Relaxed structures: Sr3Fe2O5Cl2

The amount of Te in Sr3Fe2O5Cl2 was varied, by putting it in place of one Cl atom in cells of 48 and 24 atoms. In each cell the atoms and the lattice relaxed.

Sr3Fe2O5Cl2 (I4/mmm), spin-polarized, not the ground state, relaxed in PBEsol:
{"group": "I4/mmm", "cell": {"a": 3.867, "c": 23.693}, "sites": [["Cl", "4e", 0, 0, 0.204], ["Fe", "4e", 0, 0, 0.079], ["O", "2a", 0, 0, 0], ["O", "8g", 0, 0.5, 0.0871], ["Sr", "2b", 0, 0, 0.5], ["Sr", "4e", 0, 0, 0.3453]]}

Te substituting for Cl in Sr3Fe2O5Cl2 (I4/mmm), 12.5% Te, spin-polarized, not the ground state, relaxed in PBEsol:
48
Lattice="-0.0001 -7.7706 0.0052 7.7706 0.0001 -0.0052 -1.951 -1.951 12.0263" pbc="T T T"
Sr 1.957 -5.813 0.016
O 3.891 -3.88 0.075
Fe 0.001 -7.769 1.787
Fe 3.888 -7.769 1.826
Fe 0.001 -3.883 1.826
O 1.933 -7.767 1.974
O 5.841 -7.768 1.972
O 0.003 -5.838 1.974
O 3.885 -5.849 2.002
O 1.922 -3.886 2.002
Fe 3.888 -3.882 1.958
O 5.853 -3.884 2.001
O 0.003 -1.93 1.972
O 3.886 -1.918 2.001
Sr 1.908 -5.862 3.621
Sr 5.868 -5.863 3.607
Sr 1.908 -1.903 3.607
Sr 5.868 -1.903 3.596
Cl 3.891 -7.77 4.758
Cl 0.001 -3.88 4.758
Cl -0.005 -7.776 4.867
Te 3.894 -3.877 4.931
Cl 1.901 -5.869 7.251
Cl 5.842 -5.866 7.314
Cl 1.904 -1.928 7.314
Cl 5.84 -1.931 7.376
Sr 0.003 -7.768 8.421
Sr 3.859 -7.767 8.394
Sr 0.004 -3.911 8.394
Sr 3.86 -3.911 8.376
O 1.936 -7.773 10.028
O 5.814 -7.764 10.003
O -0.003 -5.834 10.028
O 3.869 -5.838 10.001
O 1.933 -3.902 10.001
O 5.818 -3.911 9.975
O 0.006 -1.957 10.003
O 3.859 -1.953 9.975
Fe 5.819 -1.952 10.121
Fe 1.934 -5.836 10.229
Fe 5.818 -5.837 10.155
Fe 1.933 -1.952 10.155
Sr 3.868 -7.767 12.025
O 5.813 -5.831 12.002
Sr 0.003 -3.902 12.025
Sr 3.868 -3.902 12.015
O 1.94 -1.958 12.002
O 5.811 -1.959 11.958

Te substituting for Cl in Sr3Fe2O5Cl2 (I4/mmm), 25% Te, spin-polarized, not the ground state, relaxed in PBEsol:
24
Lattice="3.8882 3.8882 0 3.8878 -3.8878 0 -1.9441 -1.9441 -12.4055" pbc="T T T"
Sr 0 0 -12.404
Sr 3.888 0 -12.394
O 1.944 1.944 -12.402
Fe 1.944 -1.944 -10.594
O 1.944 -3.887 -10.471
O 0.001 -1.944 -10.471
O 3.887 -1.944 -10.471
O 1.944 -0.001 -10.471
Fe 1.944 1.944 -10.538
Sr 0 0 -8.81
Sr 3.888 0 -8.809
Cl 1.944 -1.944 -7.835
Te 1.944 1.944 -7.28
Cl 0 0 -4.651
Cl 3.888 0 -4.636
Sr 1.944 1.944 -3.654
Sr 1.944 -1.944 -3.613
O 3.888 -1.94 -2.01
O 1.948 0 -2.01
O 5.828 0.001 -2.01
O 3.888 1.941 -2.01
Fe 3.888 0 -1.862
Fe 0 0 -1.84
O 3.888 0 -0.027
